Relaxed structures: Y4AsP2Sb

The P and Sb atoms of Y4AsP2Sb were arranged in different patterns on the sites that they share. All patterns used one cell of 16 atoms with 6 of these sites, and the atoms and the lattice relaxed.

Y4AsP2Sb (Imma), Imma order with 62% unlike pairs, relaxed in PBEsol (VASP):
{"group": "Imma", "cell": {"a": 8.174, "b": 11.561, "c": 8.179}, "sites": [["As", "4d", 0.25, 0.25, 0.75], ["P", "4b", 0, 0, 0.5], ["P", "4c", 0.25, 0.25, 0.25], ["Sb", "4a", 0, 0, 0], ["Y", "4e", 0, 0.25, 0.0051], ["Y", "4e", 0, 0.25, 0.4957], ["Y", "8g", 0.25, 0.0025, 0.25]]}

Y4AsP2Sb (P2/m), relaxed in r2SCAN (VASP):
{"group": "P2/m", "cell": {"a": 7.16, "b": 4.121, "c": 7.188, "beta": 109.33}, "sites": [["As", "1b", 0, 0.5, 0], ["P", "1c", 0, 0, 0.5], ["P", "1h", 0.5, 0.5, 0.5], ["Sb", "1d", 0.5, 0, 0], ["Y", "2m", 0.247, 0, 0.2614], ["Y", "2n", 0.2372, 0.5, 0.7328]]}

Y4AsP2Sb (P2/m), relaxed in PBEsol (VASP):
{"group": "P2/m", "cell": {"a": 7.052, "b": 4.058, "c": 7.101, "beta": 109.24}, "sites": [["As", "1b", 0, 0.5, 0], ["P", "1c", 0, 0, 0.5], ["P", "1h", 0.5, 0.5, 0.5], ["Sb", "1d", 0.5, 0, 0], ["Y", "2m", 0.247, 0, 0.2627], ["Y", "2n", 0.2365, 0.5, 0.7313]]}

Y4AsP2Sb (Imma), Imma order with 46% unlike pairs, relaxed in r2SCAN (VASP):
{"group": "Imma", "cell": {"a": 8.246, "b": 8.295, "c": 11.705}, "sites": [["As", "4a", 0, 0, 0], ["P", "4b", 0, 0, 0.5], ["P", "4d", 0.25, 0.25, 0.75], ["Sb", "4c", 0.25, 0.25, 0.25], ["Y", "8h", 0, 0.015, 0.7479], ["Y", "8i", 0.2459, 0.25, 0.5072]]}

Y4AsP2Sb (Imma), Imma order with 46% unlike pairs, relaxed in PBEsol (VASP):
{"group": "Imma", "cell": {"a": 8.121, "b": 8.19, "c": 11.54}, "sites": [["As", "4a", 0, 0, 0], ["P", "4b", 0, 0, 0.5], ["P", "4d", 0.25, 0.25, 0.75], ["Sb", "4c", 0.25, 0.25, 0.25], ["Y", "8h", 0, 0.0161, 0.7475], ["Y", "8i", 0.2453, 0.25, 0.5078]]}
